Relaxed structures: Li3As

Films of Li3As with (110) faces were cut to different thicknesses. Each has the bulk's composition, and bare surfaces. The in-plane lattice was held at the bulk's, and all atoms relaxed.

The (110) surface of Li3As (Fm-3m), 6.5 Å film, relaxed in PBE (GPAW):
12
Lattice="4.3516 0 0 0 6.1541 0 0 0 17.3351" pbc="T T F"
Li 0 1.777 6.374
Li 0 4.377 6.374
As 2.176 3.077 6.498
Li 2.176 0 6.864
As 0 0 8.668
Li 2.176 1.707 8.668
Li 0 3.077 8.668
Li 2.176 4.447 8.668
Li 2.176 0 10.472
As 2.176 3.077 10.837
Li 0 1.777 10.961
Li 0 4.377 10.961

The (110) surface of Li3As (Fm-3m), 10.8 Å film, relaxed in PBE (GPAW):
20
Lattice="4.3516 0 0 0 6.1541 0 0 0 21.6701" pbc="T T F"
Li 0 1.76 6.354
Li 0 4.394 6.354
As 2.176 3.077 6.554
Li 2.176 0 6.795
As 0 0 8.558
Li 0 3.077 8.572
Li 2.176 1.611 8.705
Li 2.176 4.543 8.705
Li 2.176 0 10.835
Li 0 1.577 10.835
As 2.176 3.077 10.835
Li 0 4.578 10.835
Li 2.176 1.611 12.965
Li 2.176 4.543 12.965
As 0 0 13.112
Li 0 3.077 13.099
Li 2.176 0 14.875
As 2.176 3.077 15.116
Li 0 1.76 15.316
Li 0 4.394 15.316

The (110) surface of Li3As (Fm-3m), 15.2 Å film, relaxed in PBE (GPAW):
28
Lattice="4.3516 0 0 0 6.1541 0 0 0 26.0052" pbc="T T F"
Li 0 1.753 6.327
Li 0 4.401 6.327
As 2.176 3.077 6.56
Li 2.176 0 6.795
As 0 0 8.524
Li 0 3.077 8.519
Li 2.176 1.605 8.717
Li 2.176 4.549 8.717
Li 0 1.565 10.79
Li 0 4.589 10.79
Li 2.176 0 10.874
As 2.176 3.077 10.872
As 0 0 13.003
Li 2.176 1.553 13.003
Li 0 3.077 13.003
Li 2.176 4.601 13.003
Li 2.176 0 15.131
As 2.176 3.077 15.133
Li 0 1.565 15.215
Li 0 4.589 15.215
Li 2.176 1.605 17.288
Li 2.176 4.549 17.288
As 0 0 17.481
Li 0 3.077 17.486
Li 2.176 0 19.21
As 2.176 3.077 19.445
Li 0 1.753 19.678
Li 0 4.401 19.678

The (110) surface of Li3As (Fm-3m), 19.5 Å film, relaxed in PBE (GPAW):
36
Lattice="4.3516 0 0 0 6.1541 0 0 0 30.3402" pbc="T T F"
Li 0 1.75 6.309
Li 0 4.404 6.309
As 2.176 3.077 6.557
Li 2.176 0 6.789
As 0 0 8.504
Li 0 3.077 8.49
Li 2.176 1.6 8.718
Li 2.176 4.554 8.718
Li 0 1.557 10.761
Li 0 4.597 10.761
Li 2.176 0 10.909
As 2.176 3.077 10.879
Li 0 3.077 12.937
As 0 0 12.968
Li 2.176 1.553 13.021
Li 2.176 4.602 13.021
Li 2.176 0 15.17
Li 0 1.558 15.17
As 2.176 3.077 15.17
Li 0 4.596 15.17
Li 2.176 1.553 17.319
Li 2.176 4.602 17.319
As 0 0 17.373
Li 0 3.077 17.403
Li 2.176 0 19.432
As 2.176 3.077 19.461
Li 0 1.557 19.579
Li 0 4.597 19.579
Li 2.176 1.6 21.623
Li 2.176 4.554 21.623
As 0 0 21.836
Li 0 3.077 21.85
Li 2.176 0 23.552
As 2.176 3.077 23.783
Li 0 1.75 24.031
Li 0 4.404 24.031
